Computed properties of AuPdSn (Imm2)

AuPdSn was built from AuInSn (Pmn21) by replacing In by Pd.

How was it computed?
We optimised the atoms and lattice with plane-wave r2SCAN, keeping the symmetry. For comparison we relaxed it with the hybrid HSE06.

Computing times, on virtual CPUs of a shared AMD EPYC server
Method | k-points | One run
r2SCAN | 11×6×6 | 1.7 min on 1 CPU
r2SCAN+SOC | 11×6×6 | 1.7 min on 2 CPUs
HSE06 | 9×5×5 | 75 s on 4 CPUs
HISS+SOC | 9×5×5 | 3 min on 12 CPUs
One run is the wall time to compute the 6-atom cell from scratch, at fixed geometry with those k-points, plus any analysis of its bands, orbitals and charges, which differs between methods.

The cell's proportions changed by 104% as it relaxed. A machine-learned potential finds that this structure, once disturbed, distorts and gains at least 66 meV per atom. The plasma energy is the unscreened one, from the bands' slopes on the Fermi surface, which was sampled on a fine grid of its own, and not on the k-mesh. It is not the plasmon's energy, which is shifted by transitions between bands. Among metals that have been measured, Drude fits to optical data mostly come within 10% of such values for simple and noble metals. They are up to about 40% lower for transition metals and their compounds, and lower still for strongly correlated ones. The mean over directions is a root mean square. Spin-orbit coupling can matter with Au: in tests on metals with 5d elements, it lowered the plasma energy by 5% typically and 17% at most. The product ρλ of resistivity and mean free path follows from the Fermi surface alone, which was sampled on a fine grid of its own, and not on the k-mesh. It assumes one mean free path λ for all electrons, and gives neither ρ nor λ by itself. The smaller it is, the less resistivity a thin film's or wire's surfaces add. As a guide to real films it is rough: among metals that have been measured, fits to resistivity against thickness match it for some, and are larger for most, at times tenfold. The mean over directions is a harmonic one. Spin-orbit coupling can matter with Au: in tests on W and Pt, it raised ρλ by 10 to 25%. HSE06 tends to make a metal's bands too wide and its moments too large, so a GGA is often nearer to measurement.

What does the calculation predict?
Formation energy (eV/atom): r2SCAN gives −0.203, HSE06 gives −0.295
Volume per atom (Å³): r2SCAN gives 20.01, HSE06 gives 19.52
Drude plasma energy (mean over directions), in eV: r2SCAN gives 6.59
Resistivity times mean free path, ρλ (mean over directions), in 10⁻¹⁶ Ω m²: r2SCAN gives 10.7

It has no band gap in r2SCAN, and the states at the Fermi level are mainly Sn p and Pd d. It has none in HSE06 or HISS+SOC either.

What is known of its stability?
At 0 K, PBEsol in a DFT program finds no imaginary vibration at the zone centre, though the machine-learned potential MACE-MPA-0 finds a vibration that is very soft or unstable.

Where are the atoms?
The crystal is orthorhombic (Imm2). Its 6-atom cell in fractional coordinates:
a, b, c = 3.462, 4.185, 8.288 Å; α, β, γ = 90°, 90°, 90°
Pd 0 0.75 0.2246
Pd 0.5 0.25 0.7246
Sn 0 0.75 0.7809
Sn 0.5 0.25 0.2809
Au 0 0.25 0.0027
Au 0.5 0.75 0.5027